Orthorhombic ErNiAl4 from first principles

The starting structure is Materials Project mp-31183.

VASP relaxed the atoms and the lattice in PBE, with PBE PAW potentials (Al, Ni_pv, Er_3), a 520 eV cutoff, Gaussian smearing of 0.1 eV and 7×4×7 k-points along the computed cell's own vectors. The spins are collinear and spin–orbit coupling is left out, so no moment has an orbital part. An atom's moment is the part within a sphere round it, so the atoms' moments needn't add up to the cell's.

Computing times, on virtual CPUs of a shared Intel Xeon server
Method | k-points | Work | Runs | Total CPU time
PBE (VASP) | 7×4×7 | 1 cell of 12 atoms, relaxed | 7 | 7 h
A total includes any relaxation, mostly from another method's geometry, and further runs for band edges, spin states, other properties or references, whose cells and meshes can differ.

The 4f electrons of Er are frozen in the core, as in Er³⁺, so no computed moment includes theirs. By Hund's rules the free ion has 9 μB, from spin and orbit together, and a crystal's field can lower that. The PBE formation energy is against the pure elements, each relaxed by the same method, and has no fitted corrections. In a test on known compounds, such values lay typically 0.05 eV per atom from measured enthalpies, and over 0.18 in one case of ten. It doesn't show whether the crystal is stable against other compounds.

The crystal is orthorhombic, Cmcm (No. 63), with a = 4.047 Å, b = 15.289 Å, c = 6.630 Å. These and the sites are of the conventional cell, and the computed one has 12 atoms.

Element | Site | Position | Spin moment in PBE, without the 4f electrons of Er (μB)
Al | 4b | 0, 1/2, 0 | 0.00
Al | 4c | 0, 0.0750, 3/4 | 0.00
Al | 8f | 0, 0.3120, 0.0531 | 0.00
Ni | 4c | 0, 0.2270, 3/4 | 0.00
Er | 4c | 0, 0.1192, 1/4 | 0.00

Property | Method and value
Net spin moment of the 12-atom cell, without the 4f electrons of Er | PBE gives 0.00 μB
Formation energy | PBE gives −0.541 eV/atom
Volume | PBE gives 17.09 Å³ per atom

In PBE the state given has no atom with a moment of 0.1 μB or more, and no gap or one of under 0.1 eV. Its spins started with sizes of 1.5 μB on Ni. The crystal was first relaxed from a start with parallel spins, and two other patterns of signs were then tried at that geometry. Both ended with much the same moments as the first. An order that wasn't tried may lie lower. The relaxation kept the symmetry of the atoms and their starting spins. Any distortions of under 0.02 Å were then averaged out.